Relaxed structures: AuSb2GaTe5

The Ga and Au atoms of AuSb2GaTe5 were arranged in different patterns on the sites that they share. All patterns used one cell of 18 atoms with 4 of these sites, and the atoms and the lattice relaxed.

AuSb2GaTe5 (P-3m1), P-3m1 order with 0% unlike pairs, relaxed in rVV10:
{"group": "P-3m1", "cell": {"a": 4.327, "c": 33.681}, "sites": [["Au", "2d", "1/3", "2/3", 0.5489], ["Ga", "2d", "1/3", "2/3", 0.0502], ["Sb", "2c", 0, 0, 0.1617], ["Sb", "2c", 0, 0, 0.345], ["Te", "1a", 0, 0, 0], ["Te", "1b", 0, 0, 0.5], ["Te", "2d", "1/3", "2/3", 0.2142], ["Te", "2d", "1/3", "2/3", 0.4061], ["Te", "2d", "1/3", "2/3", 0.7067], ["Te", "2d", "1/3", "2/3", 0.8981]]}
